Relaxed structures: Al2B3N5

The amount of C in Al2B3N5 was varied, by putting it in place of one N atom (site 3 of 5) in cells of 30 and 10 atoms. In each cell the atoms and the lattice relaxed.

Al2B3N5 (Cm), relaxed in rev-vdW-DF2 (VASP):
{"group": "Cm", "cell": {"a": 5.712, "b": 2.669, "c": 11.581, "beta": 91.48}, "sites": [["Al", "2a", 0.1926, 0.5, 0.1918], ["Al", "2a", 0.457, 0, 0.7844], ["B", "2a", 0.226, 0, 0.4082], ["B", "2a", 0.2525, 0.5, 0.5949], ["B", "2a", 0.4897, 0.5, 0.0024], ["N", "2a", 0.0027, 0, 0.1312], ["N", "2a", 0.2162, 0.5, 0.3509], ["N", "2a", 0.2427, 0, 0.5363], ["N", "2a", 0.2671, 0.5, 0.7237], ["N", "2a", 0.4805, 0, 0.9437]]}

Al2B3N5 (Cm), relaxed in LDA (CP2K):
{"group": "Cm", "cell": {"a": 5.629, "b": 2.644, "c": 11.462, "beta": 91.35}, "sites": [["Al", "2a", 0.1915, 0.5, 0.1919], ["Al", "2a", 0.4574, 0, 0.7846], ["B", "2a", 0.2252, 0, 0.4079], ["B", "2a", 0.2539, 0.5, 0.5949], ["B", "2a", 0.4899, 0.5, 0.0023], ["N", "2a", 0.0029, 0, 0.1314], ["N", "2a", 0.2144, 0.5, 0.3506], ["N", "2a", 0.2429, 0, 0.5363], ["N", "2a", 0.269, 0.5, 0.724], ["N", "2a", 0.4799, 0, 0.9436]]}

C substituting for N (site 3 of 5) in Al2B3N5 (Cm), 6.67% C, relaxed in rev-vdW-DF2 (VASP):
30
Lattice="2.8367 4.033 0.082 -2.8367 4.033 -0.082 -0.746 0 11.625" pbc="T T T"
N 0.071 1.34 0.642
N 0.071 6.727 0.642
N 0.066 4.033 0.67
Al 0.095 1.336 2.49
Al 0.101 4.033 2.531
Al 0.095 6.73 2.49
N 1.135 2.663 3.219
N -1.714 4.033 3.17
N 1.135 5.403 3.219
B 1.124 2.645 4.719
B -1.73 4.033 4.662
B 1.124 5.421 4.719
N -1.717 2.712 5.349
N -1.717 5.355 5.349
C 1.128 4.033 5.435
B -1.732 2.696 6.836
B -1.732 5.37 6.836
B 1.103 4.033 6.966
N -1.729 4.033 7.507
N 1.102 2.672 7.623
N 1.102 5.394 7.623
Al -1.706 4.033 9.362
Al 1.125 2.682 9.474
Al 1.125 5.385 9.474
N -0.676 2.696 10.114
N -0.676 5.37 10.114
N 2.167 4.033 10.175
B -3.518 4.033 11.508
B -0.689 2.693 11.61
B -0.689 5.373 11.61

C substituting for N (site 3 of 5) in Al2B3N5 (Cm), 6.67% C, relaxed in LDA (CP2K):
30
Lattice="2.7931 3.9958 0.0804 -2.7931 3.9958 -0.0804 -0.738 0 11.507" pbc="T T T"
N 0.072 1.327 0.637
N 0.072 6.664 0.637
N 0.067 3.996 0.664
Al 0.093 1.324 2.462
Al 0.099 3.996 2.503
Al 0.093 6.668 2.462
N -1.694 3.996 3.134
N 1.11 2.638 3.183
N 1.11 5.354 3.183
B -1.709 3.996 4.614
B 1.105 2.623 4.67
B 1.105 5.369 4.67
N -1.69 2.687 5.296
N -1.69 5.305 5.296
C 1.115 3.996 5.379
B -1.704 2.672 6.771
B -1.704 5.32 6.771
B 1.087 3.996 6.895
N -1.701 3.996 7.436
N 1.087 2.648 7.547
N 1.087 5.344 7.547
Al -1.681 3.996 9.267
Al 1.107 2.657 9.375
Al 1.107 5.335 9.375
N -0.672 2.671 10.009
N -0.672 5.321 10.009
N 2.126 3.996 10.069
B -3.47 3.996 11.394
B -0.684 2.668 11.494
B -0.684 5.323 11.494

C substituting for N (site 3 of 5) in Al2B3N5 (Cm), 20% C, relaxed in rev-vdW-DF2 (VASP):
10
Lattice="0 -2.7161 0 2.8003 1.358 0.0794 -0.7517 0 11.7865" pbc="T T T"
N 0.07 -1.358 0.645
Al 0.081 -1.358 2.498
N 1.096 0 3.234
B 1.08 0 4.738
C 1.084 -1.358 5.506
B 1.08 -1.358 7.08
N 1.096 0 7.763
Al 1.123 0 9.619
N 2.136 -1.358 10.348
B -0.685 0 11.764

C substituting for N (site 3 of 5) in Al2B3N5 (Cm), 20% C, relaxed in LDA (CP2K):
10
Lattice="0 -2.6895 0 2.7561 1.3447 0.0889 -0.6962 0 11.6635" pbc="T T T"
N 0.075 -1.345 0.64
Al 0.077 -1.345 2.471
N 1.067 0 3.202
B 1.055 0 4.693
C 1.074 -1.345 5.454
B 1.092 -1.345 7.014
N 1.135 0 7.691
Al 1.165 0 9.524
N -0.604 0 10.16
B -0.627 0 11.643
